Crystal record: LaFeO2S (P4/mmm)

LaFeO2S was modelled from LaTiO2S (P4/mmm; itself made from LaTiO3 by substitution) by replacing Ti by Fe.

PBE: plane-wave DFT (GPAW), gave the structure
SevenNet-l3i5: machine-learned potential, relaxed for itself
PW91: plane-wave DFT (VASP), at the PBE geometry

Computing times, on virtual CPUs of a shared server
Method | k-points | One run
PBE (GPAW) | 9×9×8 | 2 min on 6 CPUs
PW91 (VASP) | 9×9×8 | not given
SevenNet-l3i5 | n/a | under 1 s on 1 CPU
One run is the wall time to compute the 5-atom cell from scratch, at fixed geometry with those k-points, plus any analysis of its bands, orbitals and charges, which differs between methods.

A machine-learned potential finds that this structure, once disturbed, distorts and gains at least 306 meV per atom. The density of states is a broadened average over interpolated bands, and can be 20% or more from the value at the Fermi level itself. The formation energy's elemental references include the S8 molecule. The spins were started parallel, and another order may lie lower.

Tetragonal, P4/mmm (No. 123), with a = 4.022 Å, c = 4.483 Å
O 2e (0, 1/2, 1/2)
S 1c (1/2, 1/2, 0)
Fe 1d (1/2, 1/2, 1/2)
La 1a (0, 0, 0)

Property | Method and value
Formation energy (eV/atom) | PBE gives −1.678
Spin moment per atom (μB) | PBE gives 0.64, PW91 gives 0.57
Volume per atom (Å³) | PBE gives 14.51, SevenNet-l3i5 gives 14.76
Bulk modulus (GPa) | SevenNet-l3i5 gives 105
Density of states at E_F (states/eV per atom) | PBE gives 0.57, PW91 gives 0.63

It has no band gap in PBE, and the states at the Fermi level are mainly Fe d.

At 0 K, SevenNet-l3i5 finds it unstable, with imaginary vibration at the zone centre (down to 178i cm⁻¹).